Relaxed structures: Nb2WMo

Biaxial strain was applied to Nb2WMo in the (100) plane. Positive strain is tensile. Indices refer to the conventional cell of the ordered crystal (P2/m). The atoms and the rest of the lattice relaxed, so that the only stress is the imposed one.

Nb2WMo (P2/m), -1.2% biaxial strain in the (100) plane, relaxed in LDA (GPAW):
{"group": "P2/m", "cell": {"a": 2.792, "b": 4.426, "c": 5.203, "beta": 99.9}, "sites": [["Mo", "1e", 0.5, 0.5, 0], ["Nb", "2m", 0.2533, 0, 0.2497], ["W", "1f", 0, 0.5, 0.5]]}

Nb2WMo (P2/m), -1.2% biaxial strain in the (100) plane, relaxed in r2SCAN (VASP):
{"group": "P2/m", "cell": {"a": 2.844, "b": 4.49, "c": 5.284, "beta": 99.96}, "sites": [["Mo", "1e", 0.5, 0.5, 0], ["Nb", "2m", 0.254, 0, 0.2499], ["W", "1f", 0, 0.5, 0.5]]}

Nb2WMo (P2/m), -2.4% biaxial strain in the (100) plane, relaxed in LDA (GPAW):
{"group": "P2/m", "cell": {"a": 2.84, "b": 4.372, "c": 5.139, "beta": 100.0}, "sites": [["Mo", "1e", 0.5, 0.5, 0], ["Nb", "2m", 0.2531, 0, 0.2497], ["W", "1f", 0, 0.5, 0.5]]}

Nb2WMo (P2/m), -2.4% biaxial strain in the (100) plane, relaxed in r2SCAN (VASP):
{"group": "P2/m", "cell": {"a": 2.896, "b": 4.435, "c": 5.22, "beta": 100.18}, "sites": [["Mo", "1e", 0.5, 0.5, 0], ["Nb", "2m", 0.2539, 0, 0.2498], ["W", "1f", 0, 0.5, 0.5]]}

Nb2WMo (P2/m), -3.6% biaxial strain in the (100) plane, relaxed in LDA (GPAW):
{"group": "P2/m", "cell": {"a": 2.888, "b": 4.319, "c": 5.076, "beta": 100.06}, "sites": [["Mo", "1e", 0.5, 0.5, 0], ["Nb", "2m", 0.253, 0, 0.2495], ["W", "1f", 0, 0.5, 0.5]]}

Nb2WMo (P2/m), -3.6% biaxial strain in the (100) plane, relaxed in r2SCAN (VASP):
{"group": "P2/m", "cell": {"a": 2.945, "b": 4.38, "c": 5.156, "beta": 100.23}, "sites": [["Mo", "1e", 0.5, 0.5, 0], ["Nb", "2m", 0.2539, 0, 0.2496], ["W", "1f", 0, 0.5, 0.5]]}

Nb2WMo (P2/m), -3.6% biaxial strain in the (100) plane, other dimensions held, relaxed in LDA (GPAW):
{"group": "P2/m", "cell": {"a": 2.744, "b": 4.319, "c": 5.076, "beta": 99.53}, "sites": [["Mo", "1e", 0.5, 0.5, 0], ["Nb", "2m", 0.2534, 0, 0.2494], ["W", "1f", 0, 0.5, 0.5]]}

Nb2WMo (P2/m), -3.6% biaxial strain in the (100) plane, other dimensions held, relaxed in r2SCAN (VASP):
{"group": "P2/m", "cell": {"a": 2.79, "b": 4.38, "c": 5.156, "beta": 99.45}, "sites": [["Mo", "1e", 0.5, 0.5, 0], ["Nb", "2m", 0.2541, 0, 0.2495], ["W", "1f", 0, 0.5, 0.5]]}
